Relaxed structures: MgO

One point defect at a time was put into MgO: O vacancy; Mg vacancy; H interstitial. The perfect cell has 36 atoms. Its lattice was held, and the atoms relaxed.

A neutral Mg vacancy in MgO (P63mc), 36-atom cell, spin-polarized, relaxed in PBEsol (VASP):
{"group": "R3m", "cell": {"a": 9.903, "c": 15.043}, "sites": [["Mg", "3a", 0, 0, 0.2681], ["Mg", "3a", 0, 0, 0.6082], ["Mg", "9b", 0.1067, 0.5534, 0.7722], ["Mg", "9b", 0.1093, 0.2185, 0.778], ["Mg", "9b", 0.1103, 0.2205, 0.4396], ["Mg", "18c", 0.0004, 0.328, 0.6094], ["O", "3a", 0, 0, 0.0951], ["O", "3a", 0, 0, 0.4023], ["O", "3a", 0, 0, 0.7393], ["O", "9b", 0.0867, 0.5434, 0.5741], ["O", "9b", 0.1073, 0.5536, 0.9064], ["O", "9b", 0.1095, 0.2191, 0.5717], ["O", "18c", 0.0031, 0.3358, 0.4074]]}

A neutral H interstitial in MgO (P63mc), 36-atom cell, relaxed in PBEsol (VASP):
37
Lattice="0 5.7178 5.0142 -4.9517 2.8589 -5.0142 -4.9517 -2.8589 5.0142" pbc="T T T"
O -3.321 1.916 -3.053
O -6.536 1.924 -3.033
O -5.032 4.719 -2.951
O -8.188 0.931 -0.638
O -1.584 0.991 -0.564
O -6.598 3.815 -0.451
O -3.319 3.834 -0.545
O -4.941 6.645 -0.545
O -4.914 0.972 -0.423
Mg -6.611 1.904 0.003
Mg -3.234 1.943 -0.004
Mg -4.945 4.769 0.069
H -0.45 1.646 1.166
O -6.654 1.932 1.976
O -3.252 1.954 1.982
O -8.256 4.707 1.976
O -1.652 4.742 1.961
O -4.919 -0.934 2.119
O -4.94 4.772 2.06
Mg -4.953 1.084 2.361
Mg -8.238 0.929 2.505
Mg -6.597 3.815 2.545
Mg -1.767 0.886 2.637
Mg -3.284 3.831 2.574
Mg -4.927 6.676 2.574
Mg -4.859 -0.9 4.218
O -4.939 1.02 4.376
O -6.583 3.823 4.557
O -3.266 3.835 4.591
Mg -6.601 1.891 4.982
Mg -3.307 1.899 5.018
Mg -8.265 4.773 4.982
Mg -1.585 4.804 5.01
Mg -4.934 4.775 5.058
Mg -3.188 3.745 7.375
Mg -6.658 3.78 7.417
Mg -4.965 0.978 7.519
